Relaxed structures: ScAgS2

In ScAgS2, every S atom was replaced by Se or Te. Each began in the structure of ScAgS2, and the atoms and the lattice relaxed within its symmetry.

ScAgS2 (P3m1), relaxed in LDA (GPAW):
{"group": "P3m1", "cell": {"a": 3.725, "c": 6.453}, "sites": [["Ag", "1a", 0, 0, 0.0083], ["S", "1a", 0, 0, 0.6415], ["S", "1c", "2/3", "1/3", 0.2157], ["Sc", "1b", "1/3", "2/3", 0.4387]]}

ScAgSe2 (P3m1), relaxed in LDA (GPAW):
{"group": "P3m1", "cell": {"a": 3.892, "c": 6.748}, "sites": [["Ag", "1a", 0, 0, 0.0112], ["Sc", "1b", "1/3", "2/3", 0.4376], ["Se", "1a", 0, 0, 0.6433], ["Se", "1c", "2/3", "1/3", 0.2122]]}

ScAgTe2 (P3m1), relaxed in LDA (GPAW):
{"group": "P3m1", "cell": {"a": 4.19, "c": 7.074}, "sites": [["Ag", "1a", 0, 0, 0.0222], ["Sc", "1b", "1/3", "2/3", 0.4334], ["Te", "1a", 0, 0, 0.649], ["Te", "1c", "2/3", "1/3", 0.1996]]}

ScAgSe2 (P3m1), held on the lattice of ScAgS2, relaxed in LDA (GPAW):
{"group": "P3m1", "cell": {"a": 3.725, "c": 6.453}, "sites": [["Ag", "1a", 0, 0, 0.0128], ["Sc", "1b", "1/3", "2/3", 0.4348], ["Se", "1a", 0, 0, 0.6466], ["Se", "1c", "2/3", "1/3", 0.21]]}
